Relaxed structures: Sb2Se3

Sheets with different numbers of (100) layers were taken from layered Sb2Se3, stacked as in the bulk. Each sheet stands free in vacuum, and its atoms and in-plane lattice relaxed.

Sb2Se3 (Pnma), relaxed in PBEsol+D3 (SIESTA):
{"group": "Pnma", "cell": {"a": 11.569, "b": 4.02, "c": 11.253}, "sites": [["Sb", "4c", 0.0097, 0.25, 0.3298], ["Sb", "4c", 0.1561, 0.75, 0.0401], ["Se", "4c", 0.0572, 0.25, 0.8668], ["Se", "4c", 0.128, 0.75, 0.4449], ["Se", "4c", 0.2171, 0.25, 0.2014]]}

A sheet of Sb2Se3 (Pnma), 1 layer, relaxed in PBE+D3(BJ) (VASP):
10
Lattice="9.6492 0 0 0 3.9929 0 0 0 18.0508" pbc="T T F"
Se 8.053 2.995 5.878
Sb 9.477 0.998 7.081
Se 4.488 0.998 7.276
Sb 6.209 2.995 8.187
Se 1.576 2.995 8.731
Se 8.073 0.998 9.32
Sb 3.44 0.998 9.864
Se 5.161 2.995 10.775
Sb 0.173 2.995 10.969
Se 1.596 0.998 12.173

A sheet of Sb2Se3 (Pnma), 1 layer, relaxed in PBEsol+D3 (SIESTA):
10
Lattice="9.4773 0 0 0 4.0108 0 0 0 18.0508" pbc="T T F"
Se 7.95 3.008 5.851
Sb 9.4 1.003 7.05
Se 4.344 1.003 7.26
Sb 6.083 3.008 8.13
Se 1.546 3.008 8.764
Se 7.931 1.003 9.287
Sb 3.394 1.003 9.92
Se 5.133 3.008 10.79
Sb 0.078 3.008 11.001
Se 1.527 1.003 12.2

A sheet of Sb2Se3 (Pnma), 2 layers, relaxed in PBE+D3(BJ) (VASP):
20
Lattice="11.206 0 0 0 3.9748 0 0 0 23.8892" pbc="T T F"
Se 9.067 2.981 6.333
Se 6.093 0.994 7.255
Sb 10.73 0.994 7.26
Se 1.577 2.981 8.399
Sb 7.368 2.981 8.549
Sb 3.677 0.994 9.299
Se 9.699 0.994 9.649
Se 5.112 2.981 10.515
Sb 0.443 2.981 10.791
Se 2.264 0.994 11.59
Se 7.867 2.981 12.299
Sb 6.046 0.994 13.099
Se 10.715 0.994 13.375
Se 4.096 2.981 14.24
Sb 9.28 2.981 14.59
Sb 1.765 0.994 15.341
Se 7.18 0.994 15.49
Se 0.49 2.981 16.635
Sb 5.127 2.981 16.63
Se 3.464 0.994 17.556

A sheet of Sb2Se3 (Pnma), 2 layers, relaxed in PBEsol+D3 (SIESTA):
20
Lattice="11.1755 0 0 0 3.9989 0 0 0 23.8892" pbc="T T F"
Se 9.032 2.999 6.373
Se 6.092 1 7.318
Sb 10.711 1 7.263
Se 1.563 2.999 8.425
Sb 7.365 2.999 8.651
Sb 3.658 1 9.255
Se 9.678 1 9.692
Se 5.075 2.999 10.525
Sb 0.431 2.999 10.862
Se 2.274 1 11.618
Se 7.862 2.999 12.271
Sb 6.018 1 13.027
Se 10.663 1 13.364
Se 4.09 2.999 14.197
Sb 9.245 2.999 14.634
Sb 1.777 1 15.238
Se 7.151 1 15.465
Se 0.504 2.999 16.572
Sb 5.123 2.999 16.626
Se 3.444 1 17.516
